Crystal record: Pd2Ag7Cu3Sn4 (Pm)

The starting structure is that of Ag3Sn (Pmmn), with 1/4 of the Ag replaced by Cu and 1/6 of the Ag replaced by Pd in one ordered arrangement.

Method
VASP relaxed the cell in PBEsol, with PBE PAW potentials (Cu, Pd, Ag, Sn_d), a 500 eV cutoff, Gaussian smearing of 0.1 eV. A copy was also relaxed with the machine-learned potential PET-OMat-S.

Computing times, on virtual CPUs of a shared server
Method | k-points | One run
PBEsol (VASP) | 5×7×3 | 2.5 min on 6 CPUs
SCAN (VASP) | 5×7×3 | 5 min on 12 CPUs
PET-OMat-S | n/a | under 1 s on 1 CPU
One run is the wall time to compute the 16-atom cell from scratch, at fixed geometry with those k-points, plus any analysis of its bands, orbitals and charges, which differs between methods.

The density of states is a broadened average over interpolated bands, and can be 20% or more from the value at the Fermi level itself. The k-mesh alone can make changes of about 3% in the density of states, so its trend here is hardly resolved.

Structure
The crystal is monoclinic (Pm). Its primitive cell in extended XYZ format, in Å:
16
Lattice="-0.0287 0 -5.7563 0 -4.5951 0 -10.0962 0 0" pbc="T T T"
Cu -3.332 -2.298 -0.025
Cu -0.866 -2.298 -1.362
Cu -4.155 0 -4.375
Pd -8.372 -2.298 -5.649
Pd -9.373 0 -1.381
Ag -1.681 0 -2.876
Ag -4.242 0 -1.375
Ag -0.852 -2.298 -4.388
Ag -6.666 0 -2.972
Ag -5.862 -2.298 -1.484
Ag -9.304 0 -4.25
Ag -5.732 -2.298 -4.421
Sn -1.712 0 -0.059
Sn -3.375 -2.298 -2.931
Sn -6.874 0 -0.066
Sn -8.572 -2.298 -2.68

Properties
Property | Method and value
Formation energy (eV/atom) | PBEsol gives −0.095, PET-OMat-S gives −0.071
Volume per atom (Å³) | PBEsol gives 16.69, PET-OMat-S gives 17.74
Bulk modulus (GPa) | PET-OMat-S gives 85
Density of states within 0.4 eV of E_F (states/eV per atom) | PBEsol gives 0.31

It has no band gap in PBEsol.

Stability
At 0 K, PET-OMat-S finds no imaginary vibration in a supercell of 64 atoms.